Relaxed structures: Cd4Zn2S3Se3

One point defect at a time was put into Cd4Zn2S3Se3: Cd vacancy (site 4 of 4); Zn interstitial; Se interstitial. The perfect cell has 36 atoms. Its lattice was held, and the atoms relaxed.

A neutral Cd vacancy (site 4 of 4) in Cd4Zn2S3Se3 (P3m1), 36-atom cell, spin-polarized, relaxed in PBE (VASP):
{"group": "P31m", "cell": {"a": 7.218, "c": 20.631}, "sites": [["Cd", "1a", 0, 0, 0.8395], ["Cd", "2b", "1/3", "2/3", 0.171], ["Cd", "2b", "1/3", "2/3", 0.8399], ["Cd", "3c", 0, 0.332, 0.3278], ["Cd", "3c", 0, 0.3336, 0.6561], ["S", "1a", 0, 0, 0.0406], ["S", "1a", 0, 0, 0.3748], ["S", "2b", "1/3", "2/3", 0.0431], ["S", "2b", "1/3", "2/3", 0.3738], ["S", "3c", 0, 0.3226, 0.2058], ["Se", "1a", 0, 0, 0.7099], ["Se", "2b", "1/3", "2/3", 0.7102], ["Se", "3c", 0, 0.3331, 0.8919], ["Se", "3c", 0, 0.3337, 0.5273], ["Zn", "1a", 0, 0, 0.4877], ["Zn", "2b", "1/3", "2/3", 0.487], ["Zn", "3c", 0, 0.3282, 0.0165]]}

A neutral Zn interstitial in Cd4Zn2S3Se3 (P3m1), 36-atom cell, relaxed in PBE (VASP):
{"group": "P31m", "cell": {"a": 7.218, "c": 20.631}, "sites": [["Cd", "3c", 0, 0.3332, 0.1654], ["Cd", "3c", 0, 0.3372, 0.8423], ["Cd", "3c", 0, 0.6655, 0.3305], ["Cd", "3c", 0, 0.6689, 0.6613], ["S", "3c", 0, 0.3314, 0.372], ["S", "3c", 0, 0.3336, 0.0417], ["S", "3c", 0, 0.6664, 0.2073], ["Se", "3c", 0, 0.3401, 0.7137], ["Se", "3c", 0, 0.6555, 0.5253], ["Se", "3c", 0, 0.6696, 0.8924], ["Zn", "1a", 0, 0, 0.5907], ["Zn", "3c", 0, 0.3271, 0.4852], ["Zn", "3c", 0, 0.6669, 0.0119]]}

A neutral Se interstitial in Cd4Zn2S3Se3 (P3m1), 36-atom cell, relaxed in PBE (VASP):
37
Lattice="6.2514 3.6092 0 0 -7.2184 0 0 0 -20.6313" pbc="T T T"
Se 0.033 -2.447 -18.389
Se 2.198 1.226 -18.398
Se 4.21 -2.374 -18.301
Cd 0.108 -0.013 -17.46
Cd 2.106 -3.616 -17.3
Cd 4.218 0.036 -17.21
Se 0.417 -0.152 -14.82
Se 2.225 -3.698 -14.666
Se 4.331 0.015 -14.568
Cd 4.515 -2.534 -14.065
Cd 0.214 -2.441 -13.506
Cd 2.232 1.182 -13.413
Se 4.462 -3.442 -11.522
Se 2.977 -1.615 -11.101
Se 1.888 -5.751 -10.77
Se 5.975 1.154 -10.849
Zn 0.083 -0.019 -10.011
Zn 1.749 -3.42 -9.883
Zn 3.912 0.302 -9.914
S 6.176 -3.533 -7.693
S 1.99 -3.521 -7.592
S 4.086 0.118 -7.605
Cd 1.979 -5.941 -6.756
Cd 4.101 -2.31 -6.838
Cd 6.168 1.315 -6.739
S 4.158 -2.353 -4.281
S 2.052 -5.958 -4.217
S 6.232 1.273 -4.207
Cd 2.084 -3.54 -3.375
Cd 4.145 0.039 -3.387
Cd 6.218 -3.539 -3.337
S 0.025 -7.184 -0.79
S 2.127 -3.571 -0.823
S 4.2 0.017 -0.837
Zn 2.137 -5.982 -0.22
Zn 0.03 -2.397 -0.215
Zn 4.198 -2.364 -0.146
